Relaxed structures: Cu2NBr

In Cu2NBr, every Br atom was replaced by Cl or I. Each began in the structure of Cu2NBr, and the atoms and the lattice relaxed within its symmetry.

Cu2NBr (C2), unstable to distortion according to a learned potential, relaxed in PBEsol (VASP):
{"group": "C2", "cell": {"a": 5.017, "b": 5.068, "c": 5.594, "beta": 108.0}, "sites": [["Br", "2a", 0, 0.4385, 0], ["Cu", "4c", 0.2198, 0.2712, 0.4129], ["N", "2b", 0, 0.0191, 0.5]]}

Cu2NBr (C2), unstable to distortion according to a learned potential, relaxed in PBE+D3 (CP2K):
{"group": "C2", "cell": {"a": 5.064, "b": 5.13, "c": 5.675, "beta": 107.25}, "sites": [["Br", "2a", 0, 0.4376, 0], ["Cu", "4c", 0.2199, 0.2716, 0.4098], ["N", "2b", 0, 0.0192, 0.5]]}

Cu2NCl (C2), relaxed in PBEsol (VASP):
{"group": "C2", "cell": {"a": 4.975, "b": 5.033, "c": 5.364, "beta": 107.85}, "sites": [["Cl", "2a", 0, 0.4286, 0], ["Cu", "4c", 0.2176, 0.2747, 0.4045], ["N", "2b", 0, 0.0219, 0.5]]}

Cu2NCl (C2), relaxed in PBE+D3 (CP2K):
{"group": "C2", "cell": {"a": 4.995, "b": 5.117, "c": 5.343, "beta": 105.79}, "sites": [["Cl", "2a", 0, 0.4355, 0], ["Cu", "4c", 0.2201, 0.2726, 0.3994], ["N", "2b", 0, 0.0193, 0.5]]}

Cu2NCl (C2), held on the lattice of Cu2NBr, relaxed in PBEsol (VASP):
{"group": "C2", "cell": {"a": 5.018, "b": 5.068, "c": 5.594, "beta": 108.0}, "sites": [["Cl", "2a", 0, 0.3986, 0], ["Cu", "4c", 0.2163, 0.285, 0.4073], ["N", "2b", 0, 0.0314, 0.5]]}

Cu2NCl (C2), held on the lattice of Cu2NBr, relaxed in PBE+D3 (CP2K):
{"group": "C2", "cell": {"a": 5.063, "b": 5.131, "c": 5.674, "beta": 107.23}, "sites": [["Cl", "2a", 0, 0.4038, 0], ["Cu", "4c", 0.2165, 0.2832, 0.4033], ["N", "2b", 0, 0.0298, 0.5]]}
